Orthorhombic Hf2ZrVO8 from first principles

This crystal was modelled from Hf2ZrTiO8 (Cmmm; itself made from TiO2 by substitution) by replacing Ti by V.

VASP relaxed the cell in r2SCAN, with PBE PAW potentials (O, V_sv, Zr_sv, Hf_pv), a 520 eV cutoff, Gaussian smearing of 0.1 eV. That geometry also served for the hybrid HSEsol (VASP). A copy was also relaxed with PBEsol (Quantum ESPRESSO) and the machine-learned potential PET-OMat-S.

Computing times, on virtual CPUs of a shared Intel Xeon server
Method | k-points | One run
r2SCAN (VASP) | 6×6×5 | not given
r2SCAN (GPAW) | 6×6×5 | 4.5 min on 8 CPUs
PBEsol (Quantum ESPRESSO) | 6×6×5 | not given
r2SCAN+rVV10 (VASP) | 6×6×5 | not given
HSEsol (VASP) | 4×4×3 | not given
PET-OMat-S | n/a | under 1 s on 1 CPU
One run is the wall time to compute the 12-atom cell from scratch, at fixed geometry with those k-points, plus any analysis of its bands, orbitals and charges, which differs between methods.

The density of states is a broadened average over interpolated bands, and can be 20% or more from the value at the Fermi level itself. The spins were started parallel, and another order may lie lower.

Property | Method and value
Band gap (eV) | r2SCAN gives 0.48, HSEsol gives 2.52, PBEsol gives 0.00
Formation energy (eV/atom) | r2SCAN gives −3.497, PBEsol gives −3.209
Spin moment per atom (μB) | r2SCAN gives 0.08, HSEsol gives 0.08, PBEsol gives 0.08
Volume per atom (Å³) | r2SCAN gives 11.86, PBEsol gives 11.79, PET-OMat-S gives 12.20
Bulk modulus (GPa) | PET-OMat-S gives 205
Density of states within 0.4 eV of E_F (states/eV per atom) | PBEsol gives 0.31

In r2SCAN the valence edge is mainly V d; the conduction edge is mainly V d.

At 0 K, PET-OMat-S finds no imaginary vibration in a supercell of 48 atoms.

data_Hf2ZrVO8
_symmetry_space_group_name_H-M 'Cmmm'
_symmetry_Int_Tables_number 65
_cell_length_a 6.687
_cell_length_b 6.727
_cell_length_c 6.329
_cell_angle_alpha 90
_cell_angle_beta 90
_cell_angle_gamma 90
loop_
_atom_site_label
_atom_site_fract_x
_atom_site_fract_y
_atom_site_fract_z
O1 0 0.3071 0.2363
O2 0.2111 0 0
O3 0.1912 0 0.5
V1 0 0.5 0
Zr1 0 0.5 0.5
Hf1 0 0 0.2455